Relaxed structures: Y4CoPd

Films of Y4CoPd were cut with (001), (010) or (110) faces. Each has the bulk's composition, and bare surfaces. Indices refer to the conventional cell of the ordered crystal (C2/c). The in-plane lattice was held at the bulk's, and all atoms relaxed.

The (010) surface of Y4CoPd (C2/c), 13.1 Å film, relaxed in r2SCAN:
24
Lattice="7.43 0.0239 0 -1.1128 6.1024 0 0 0 24.2401" pbc="T T F"
Y 4.169 3.277 6.51
Y 1.591 5.9 6.51
Pd -0.835 4.577 7.361
Y 5.788 0.446 7.936
Y 1.085 2.629 7.936
Co 3.437 1.538 8.564
Co 2.88 4.589 8.604
Y 5.214 3.481 9.659
Y 0.547 5.696 9.659
Pd -0.278 1.526 10.666
Y 4.645 0.163 11.145
Y 2.228 2.912 11.145
Y 0.93 0.151 13.095
Y 5.943 2.924 13.095
Pd 3.437 1.538 13.575
Y 1.499 3.469 14.581
Y 4.262 5.708 14.581
Co -0.835 4.577 15.636
Co -0.278 1.526 15.676
Y 2.073 0.434 16.304
Y 4.8 2.641 16.304
Pd 2.88 4.589 16.879
Y 0.454 3.265 17.73
Y 5.306 5.912 17.73

The (010) surface of Y4CoPd (C2/c), 13.1 Å film, relaxed in PBEsol:
24
Lattice="7.387 0 0 -1.1256 5.9708 0 0 0 24.2401" pbc="T T F"
Y 4.111 3.19 6.611
Y 1.588 5.766 6.611
Pd -0.844 4.478 7.41
Y 5.763 0.434 7.996
Y 1.061 2.551 7.996
Co 3.412 1.493 8.682
Co 2.849 4.478 8.692
Y 5.186 3.412 9.712
Y 0.513 5.544 9.712
Pd -0.281 1.493 10.66
Y 4.605 0.156 11.154
Y 2.219 2.83 11.154
Y 0.911 0.156 13.086
Y 5.913 2.83 13.086
Pd 3.412 1.493 13.58
Y 1.492 3.412 14.528
Y 4.206 5.544 14.528
Co -0.844 4.478 15.548
Co -0.281 1.493 15.558
Y 2.069 0.434 16.244
Y 4.755 2.551 16.244
Pd 2.849 4.478 16.83
Y 0.417 3.19 17.63
Y 5.281 5.766 17.63

The (010) surface of Y4CoPd (C2/c), 13.1 Å film, relaxed in r2SCAN+rVV10:
24
Lattice="7.408 0.0143 0 -1.1173 6.0644 0 0 0 24.2401" pbc="T T F"
Y 4.156 3.252 6.522
Y 1.576 5.859 6.522
Pd -0.838 4.548 7.386
Y 5.772 0.446 7.953
Y 1.078 2.6 7.953
Co 3.425 1.523 8.591
Co 2.866 4.555 8.621
Y 5.192 3.464 9.681
Y 0.541 5.647 9.681
Pd -0.279 1.516 10.661
Y 4.628 0.155 11.155
Y 2.222 2.892 11.155
Y 0.924 0.147 13.086
Y 5.926 2.899 13.086
Pd 3.425 1.523 13.579
Y 1.488 3.457 14.559
Y 4.245 5.654 14.559
Co -0.279 1.516 15.649
Co -0.838 4.548 15.619
Y 2.068 0.439 16.287
Y 4.782 2.607 16.287
Pd 2.866 4.555 16.854
Y 0.452 3.245 17.718
Y 5.28 5.866 17.718

The (110) surface of Y4CoPd (C2/c), 12.7 Å film, relaxed in r2SCAN:
24
Lattice="6.2029 -0.0179 0 -2.425 7.5942 0 0 0 23.9796" pbc="T T F"
Y 4.646 3.303 6.558
Pd 5.386 0.304 6.671
Y 1.48 5.375 6.943
Y 1.552 1.829 7.27
Y -1.668 6.184 8.512
Co 2.97 3.692 8.632
Co -0.081 3.676 8.659
Y 4.522 1.077 9.126
Y 1.35 5.346 10.271
Y 1.436 1.942 10.698
Y 4.467 3.871 10.969
Pd 3.619 6.948 11.172
Pd 0.542 3.739 12.808
Y -0.307 6.816 13.01
Y 5.149 1.15 13.281
Y 2.81 5.34 13.709
Y 2.063 2.016 14.854
Co -1.962 7.028 15.32
Co 1.19 6.995 15.348
Y -0.375 4.521 15.468
Y 5.033 1.263 16.71
Y 2.68 5.312 17.037
Pd 1.199 2.789 17.309
Y -0.486 7.384 17.421

The (110) surface of Y4CoPd (C2/c), 12.7 Å film, relaxed in PBEsol:
24
Lattice="6.0759 0 0 -2.3537 7.4871 0 0 0 23.9796" pbc="T T F"
Y 4.489 3.213 6.604
Pd 5.152 0.251 6.735
Y 1.379 5.214 6.998
Y 1.474 1.697 7.28
Y -1.703 6.028 8.551
Co -0.132 3.519 8.711
Co 2.849 3.559 8.678
Y 4.369 1.03 9.178
Y 1.282 5.247 10.287
Y 1.351 1.881 10.671
Y 4.324 3.793 11.009
Pd 3.535 6.829 11.204
Pd 0.571 3.729 12.775
Y -0.219 6.765 12.971
Y 5.108 1.189 13.308
Y 2.823 5.311 13.692
Y 2.09 2.04 14.802
Co -1.839 7.039 15.268
Co 1.256 6.998 15.301
Y -0.268 4.529 15.428
Y 4.985 1.374 16.7
Y 2.726 5.343 16.981
Pd 1.308 2.819 17.245
Y -0.383 7.344 17.375

The (110) surface of Y4CoPd (C2/c), 12.7 Å film, relaxed in r2SCAN+rVV10:
24
Lattice="6.1664 -0.0123 0 -2.404 7.5489 0 0 0 23.9796" pbc="T T F"
Y 4.61 3.272 6.562
Pd 5.326 0.293 6.692
Y 1.452 5.331 6.95
Y 1.546 1.783 7.267
Y -1.673 6.128 8.526
Co 2.939 3.645 8.647
Co -0.095 3.621 8.677
Y 4.479 1.064 9.147
Y 1.322 5.312 10.272
Y 1.419 1.918 10.687
Y 4.418 3.839 10.991
Pd 3.592 6.896 11.185
Pd 0.553 3.733 12.794
Y -0.273 6.79 12.988
Y 5.13 1.162 13.292
Y 2.823 5.317 13.707
Y 2.071 2.016 14.833
Co -1.926 7.02 15.302
Co 1.206 6.984 15.333
Y -0.349 4.514 15.453
Y 5.003 1.297 16.713
Y 2.693 5.298 17.03
Pd 1.223 2.787 17.288
Y -0.465 7.357 17.418
